Relaxed structures: Ca3Y3AgS8

One point defect at a time was put into Ca3Y3AgS8: S vacancy (5-fold site); Ag-on-Y antisite; Ag interstitial. The perfect cell has 30 atoms. Its lattice was held, and the atoms relaxed.

Ca3Y3AgS8 (R-3m), relaxed in r2SCAN:
{"group": "R-3m", "cell": {"a": 7.89, "c": 19.476}, "sites": [["Ag", "3a", 0, 0, 0], ["Ca", "9d", 0, 0.5, 0.5], ["S", "6c", 0, 0, 0.2522], ["S", "18h", 0.0085, 0.5043, 0.253], ["Y", "9e", 0, 0.5, 0]]}

Ca3Y3AgS8 (R-3m), relaxed in PBEsol:
{"group": "R-3m", "cell": {"a": 7.79, "c": 19.265}, "sites": [["Ag", "3a", 0, 0, 0], ["Ca", "9d", 0, 0.5, 0.5], ["S", "6c", 0, 0, 0.2521], ["S", "18h", 0.0085, 0.5042, 0.2528], ["Y", "9e", 0, 0.5, 0]]}

A neutral S vacancy (5-fold site) in Ca3Y3AgS8 (R-3m), 30-atom cell, relaxed in r2SCAN:
29
Lattice="3.9451 6.8331 0 3.9451 -6.8331 0 0 -4.5554 -12.9843" pbc="T T T"
Y 2.011 -1.161 -12.97
Y 2.003 -7.921 -12.908
Y 3.916 -4.607 -12.908
S 3.972 -9.142 -11.475
S 5.958 -5.702 -11.475
S 2.067 -5.749 -11.372
S 3.978 -2.297 -11.381
Ca 2.004 -3.439 -9.726
Ca 5.964 -3.443 -9.736
Ca 3.98 -0.016 -9.726
S 1.938 -1.119 -8.062
S 3.995 -4.612 -8.013
S 5.992 -1.153 -8.013
S 3.994 2.25 -8.047
Y 2.032 -5.729 -6.48
Y 0.049 -2.309 -6.468
Y 2.024 1.111 -6.468
Ag 3.828 -2.21 -6.435
S 3.997 -6.863 -4.891
S 1.958 -3.494 -4.871
S 6.003 -3.466 -4.924
S 4.005 0.051 -4.871
Ca 4.033 -4.572 -3.231
Ca 2.008 -1.159 -3.197
Ca 5.976 -1.206 -3.231
S 3.978 -2.297 -1.556
S 2.068 1.13 -1.525
S 4 4.477 -1.525
Ag 6.865 0.592 -0.697

A neutral S vacancy (5-fold site) in Ca3Y3AgS8 (R-3m), 30-atom cell, relaxed in PBEsol:
29
Lattice="3.8948 6.746 0 3.8948 -6.746 0 0 -4.4973 -12.843" pbc="T T T"
Y 1.994 -7.837 -12.776
Y 3.89 -4.554 -12.776
Y 2.001 -1.155 -12.83
S 3.937 -9.058 -11.362
S 5.918 -5.626 -11.362
S 3.944 -2.277 -11.26
S 2.076 -5.696 -11.243
Ca 1.999 -3.41 -9.621
Ca 5.9 -3.406 -9.628
Ca 3.952 -0.026 -9.621
S 1.838 -1.061 -8.056
S 3.958 2.212 -7.965
S 3.95 -4.504 -7.897
S 5.875 -1.168 -7.897
Y 2.027 -5.668 -6.427
Y 0.057 -2.289 -6.395
Y 2.011 1.096 -6.395
Ag 3.474 -2.006 -6.332
S 5.915 -3.415 -4.887
S 3.96 -6.783 -4.839
S 1.926 -3.468 -4.797
S 3.966 0.066 -4.797
Ca 3.999 -4.526 -3.194
Ca 1.996 -1.152 -3.166
Ca 5.919 -1.2 -3.194
S 3.945 -2.277 -1.543
S 2.052 1.104 -1.509
S 3.965 4.417 -1.509
Ag 6.821 0.559 -0.658

A neutral Ag-on-Y antisite in Ca3Y3AgS8 (R-3m), 30-atom cell, relaxed in r2SCAN:
30
Lattice="3.9451 6.8331 0 3.9451 -6.8331 0 0 -4.5554 -12.9843" pbc="T T T"
Y 5.9 -7.983 -12.961
Y 3.93 -4.56 -12.966
Ag 7.875 -4.561 -12.959
Y 5.904 -1.15 -12.961
S 2 -5.734 -11.419
S 5.859 -5.734 -11.419
S 3.93 -2.297 -11.38
S 3.93 -9.057 -11.348
Ca 3.93 0.034 -9.763
Ca 1.94 -3.464 -9.668
Ca 5.919 -3.464 -9.668
S 3.93 -4.869 -8.145
S 3.93 2.214 -8.065
S 2.228 -1.248 -7.895
S 5.631 -1.248 -7.895
Ag 3.93 -8.766 -6.941
Y 5.904 -5.671 -6.445
Ag 3.93 -2.304 -6.441
Y 5.9 1.162 -6.445
S 2.183 -3.317 -5.03
S 5.676 -3.317 -5.03
S 3.93 -6.771 -4.862
S 3.93 0.297 -4.785
Ca 1.932 -1.12 -3.275
Ca 5.928 -1.12 -3.275
Ca 3.93 -4.571 -3.201
S 3.93 -2.271 -1.551
S 3.93 4.487 -1.571
S 1.994 1.162 -1.513
S 5.865 1.162 -1.513

A neutral Ag-on-Y antisite in Ca3Y3AgS8 (R-3m), 30-atom cell, relaxed in PBEsol:
30
Lattice="3.8948 6.746 0 3.8948 -6.746 0 0 -4.4973 -12.843" pbc="T T T"
Y 5.825 -7.885 -12.819
Y 3.88 -4.501 -12.825
Y 5.829 -1.139 -12.819
Ag 3.88 2.219 -12.809
S 1.981 -5.662 -11.285
S 5.778 -5.662 -11.285
S 3.88 -2.264 -11.251
S 3.88 -8.955 -11.227
Ca 3.88 0.051 -9.66
Ca 1.916 -3.413 -9.557
Ca 5.843 -3.413 -9.557
S 3.88 -4.826 -8.075
S 3.88 2.207 -7.963
S 2.218 -1.237 -7.807
S 5.541 -1.237 -7.807
Ag 3.88 -8.521 -6.952
Y 5.827 -5.6 -6.374
Ag 3.88 -2.3 -6.357
Y 5.826 1.146 -6.374
S 2.141 -3.285 -4.964
S 5.619 -3.285 -4.964
S 3.88 -6.707 -4.815
S 3.88 0.302 -4.717
Ca 3.88 -4.522 -3.17
Ca 1.913 -1.115 -3.24
Ca 5.846 -1.115 -3.24
S 3.88 4.432 -1.553
S 3.88 -2.246 -1.535
S 1.964 1.138 -1.496
S 5.795 1.138 -1.496

A neutral Ag interstitial in Ca3Y3AgS8 (R-3m), 30-atom cell, relaxed in r2SCAN:
{"group": "R-3m", "cell": {"a": 7.89, "c": 38.953}, "sites": [["Ag", "3a", 0, 0, 0], ["Ag", "6c", 0, 0, 0.242], ["Ca", "9d", 0, 0.5, 0.5], ["Ca", "9e", 0, 0.5, 0], ["S", "6c", 0, 0, 0.1239], ["S", "6c", 0, 0, 0.3761], ["S", "18h", 0.0048, 0.5024, 0.6235], ["S", "18h", 0.0101, 0.5051, 0.1239], ["Y", "18h", 0.0018, 0.5009, 0.2495]]}

A neutral Ag interstitial in Ca3Y3AgS8 (R-3m), 30-atom cell, relaxed in PBEsol:
{"group": "R-3m", "cell": {"a": 7.79, "c": 38.529}, "sites": [["Ag", "3a", 0, 0, 0], ["Ag", "6c", 0, 0, 0.2371], ["Ca", "9d", 0, 0.5, 0.5], ["Ca", "9e", 0, 0.5, 0], ["S", "6c", 0, 0, 0.1238], ["S", "6c", 0, 0, 0.376], ["S", "18h", 0.0032, 0.5016, 0.6236], ["S", "18h", 0.0138, 0.5069, 0.1243], ["Y", "18h", 0.0008, 0.5004, 0.2499]]}
